Relaxed structures: LiSrLaTi3O9

In LiSrLaTi3O9, every Ti atom was replaced by Zr, Nb, Sn or Hf. Each began in the structure of LiSrLaTi3O9, and the atoms and the lattice relaxed within its symmetry.

LiSrLaTi3O9 (P3m1), unstable to distortion according to a learned potential, relaxed in PBE (VASP):
{"group": "P3m1", "cell": {"a": 5.526, "c": 6.864}, "sites": [["La", "1c", "2/3", "1/3", 0.6614], ["Li", "1b", "1/3", "2/3", 0.8798], ["O", "3d", 0.1683, 0.3367, 0.6833], ["O", "3d", 0.3358, 0.1679, 0.0098], ["O", "3d", 0.5065, 0.0131, 0.3605], ["Sr", "1a", 0, 0, 0.3211], ["Ti", "1a", 0, 0, 0.8399], ["Ti", "1b", "1/3", "2/3", 0.4842], ["Ti", "1c", "2/3", "1/3", 0.1529]]}

LiSrLaNb3O9 (P3m1), held on the lattice of LiSrLaTi3O9, relaxed in PBE (VASP):
{"group": "P3m1", "cell": {"a": 5.526, "c": 6.864}, "sites": [["La", "1c", "2/3", "1/3", 0.6787], ["Li", "1b", "1/3", "2/3", 0.9006], ["Nb", "1a", 0, 0, 0.8447], ["Nb", "1b", "1/3", "2/3", 0.4995], ["Nb", "1c", "2/3", "1/3", 0.1699], ["O", "3d", 0.1688, 0.3376, 0.6762], ["O", "3d", 0.3366, 0.1683, 0.0037], ["O", "3d", 0.5047, 0.0094, 0.3482], ["Sr", "1a", 0, 0, 0.3223]]}
